Ru2CoCu (Pmmm)

The starting structure is that of NiFe (P4/mmm), with Ni replaced by equal parts of Co and Cu and Fe replaced by Ru in one ordered arrangement.

Quantum ESPRESSO relaxed the cell in PBEsol, with GBRV 1.5 ultrasoft PBEsol pseudopotentials, cutoffs of 45 Ry for the orbitals and 360 Ry for the density, and Gaussian smearing of 0.1 eV. A copy was also relaxed with the machine-learned potential SevenNet-l3i5.

Computing times, on virtual CPUs of a shared server
Method | k-points | One run
PBEsol (Quantum ESPRESSO) | 14×10×7 | 2.2 min on 8 CPUs
SevenNet-l3i5 | n/a | under 1 s on 1 CPU
One run is the wall time to compute the 4-atom cell from scratch, at fixed geometry with those k-points, plus any analysis of its bands, orbitals and charges, which differs between methods.

The density of states is a broadened average over interpolated bands, and can be 20% or more from the value at the Fermi level itself. The properties listed below are for a state without spin. A further run found that under PBEsol a magnetic state lies lower, so the missing moment comes from the set-up and isn't that functional's prediction. The Fermi velocity is from interpolated bands, which at times puts it 10 to 20% too low.

The crystal is orthorhombic (Pmmm). Its primitive cell in POSCAR format:
Ru2CoCu
1.0
2.5638 0 0
0 3.6674 0
0 0 5.1331
Co Cu Ru
1 1 2
Direct
0.5 0.5 0.5
0.5 0.5 0
0 0 0.7437
0 0 0.2563

Property | PBEsol | SevenNet-l3i5
Formation energy (eV/atom) | 0.296 | 0.293
Volume per atom (Å³) | 12.07 | 12.62
Bulk modulus (GPa) | n/a | 236
Density of states at E_F (states/eV per atom) | 1.36 | n/a
Shear modulus (GPa) | n/a | 66
Debye temperature from elasticity (K) | n/a | 360
Mean Fermi velocity (10⁵ m/s) | 3.0 | n/a

It has no band gap in PBEsol, and the states at the Fermi level are mainly Ru d and Co d.

At 0 K, PBEsol in the program VASP finds no imaginary vibration at the zone centre, though SevenNet-l3i5 finds it unstable, with imaginary vibration in a supercell of 64 atoms (down to 31i cm⁻¹). In PBEsol it is unstable against its elements, as long as it has no moment.